Relaxed structures: TiTa2W4

Films of TiTa2W4 with (001) faces were cut to different thicknesses. Each has the bulk's composition, and bare surfaces. Indices refer to the conventional cell of the ordered crystal (C2/m). The in-plane lattice was held at the bulk's, and all atoms relaxed.

The (001) surface of TiTa2W4 (C2/m), 7.1 Å film, relaxed in r2SCAN (VASP):
7
Lattice="5.3086 -0.0016 0 -0.9657 3.0546 0 0 0 19.0992" pbc="T T F"
W 3.029 2.638 6.687
W -0.07 1.658 7.472
Ta 2.426 0.767 8.429
Ti 3.892 2.91 9.55
Ta 1.015 2.001 10.67
W 3.511 1.11 11.628
W 0.412 0.13 12.412

The (001) surface of TiTa2W4 (C2/m), 7.1 Å film, relaxed in PBEsol (VASP):
7
Lattice="5.2758 0.0001 0 -0.9588 3.0326 0 0 0 19.0992" pbc="T T F"
W 3.017 2.622 6.705
W -0.049 1.652 7.492
Ta 2.418 0.764 8.448
Ti 3.869 2.891 9.55
Ta 1.003 1.985 10.652
W 3.47 1.097 11.608
W 0.403 0.128 12.395

The (001) surface of TiTa2W4 (C2/m), 14.2 Å film, relaxed in r2SCAN (VASP):
14
Lattice="5.3086 -0.0016 0 -0.9657 3.0546 0 0 0 26.1845" pbc="T T F"
W 3.055 2.646 6.666
W -0.057 1.662 7.452
Ta 2.43 0.768 8.42
Ti 3.887 2.909 9.537
Ta 1.032 2.006 10.595
W 3.435 1.086 11.609
W 0.52 0.164 12.599
W 2.019 2.318 13.586
W 4.413 1.395 14.575
Ta 1.507 0.477 15.59
Ti 2.995 2.627 16.647
Ta 0.109 1.714 17.764
W 2.596 0.821 18.732
W 3.827 2.89 19.518

The (001) surface of TiTa2W4 (C2/m), 14.2 Å film, relaxed in PBEsol (VASP):
14
Lattice="5.2758 0.0001 0 -0.9588 3.0326 0 0 0 26.1845" pbc="T T F"
W 3.04 2.629 6.709
W -0.037 1.656 7.501
Ta 2.424 0.766 8.466
Ti 3.868 2.891 9.559
Ta 1.019 1.99 10.607
W 3.412 1.079 11.613
W 0.517 0.163 12.601
W 2.007 2.302 13.583
W 4.388 1.387 14.572
Ta 1.505 0.476 15.577
Ti 2.973 2.608 16.626
Ta 0.1 1.7 17.718
W 2.561 0.81 18.683
W 3.801 2.87 19.476

The (001) surface of TiTa2W4 (C2/m), 21.3 Å film, relaxed in r2SCAN (VASP):
21
Lattice="5.3086 -0.0016 0 -0.9657 3.0546 0 0 0 33.2697" pbc="T T F"
W 3.054 2.645 6.648
W -0.059 1.661 7.431
Ta 2.429 0.768 8.399
Ti 3.882 2.907 9.516
Ta 1.027 2.005 10.573
W 3.427 1.083 11.579
W 0.508 0.161 12.575
W 2.008 2.315 13.561
W 4.392 1.388 14.551
Ta 1.492 0.472 15.571
Ti 2.99 2.625 16.635
Ta 0.145 1.726 17.699
W 2.554 0.808 18.718
W 3.972 2.936 19.709
W 1.129 2.037 20.695
W 3.519 1.112 21.691
Ta 0.61 0.193 22.697
Ti 2.098 2.343 23.754
Ta 4.517 1.428 24.87
W 1.696 0.536 25.839
W 2.926 2.605 26.622

The (001) surface of TiTa2W4 (C2/m), 21.3 Å film, relaxed in PBEsol (VASP):
21
Lattice="5.2758 0.0001 0 -0.9588 3.0326 0 0 0 33.2697" pbc="T T F"
W 3.043 2.63 6.709
W -0.036 1.656 7.498
Ta 2.428 0.768 8.466
Ti 3.868 2.891 9.56
Ta 1.019 1.99 10.609
W 3.41 1.078 11.608
W 0.512 0.162 12.603
W 2.001 2.3 13.583
W 4.373 1.383 14.574
Ta 1.496 0.473 15.585
Ti 2.972 2.608 16.635
Ta 0.132 1.71 17.685
W 2.53 0.8 18.696
W 3.944 2.915 19.687
W 1.116 2.021 20.667
W 3.494 1.105 21.662
Ta 0.609 0.192 22.661
Ti 2.076 2.324 23.71
Ta 4.476 1.415 24.803
W 1.664 0.526 25.772
W 2.902 2.585 26.561
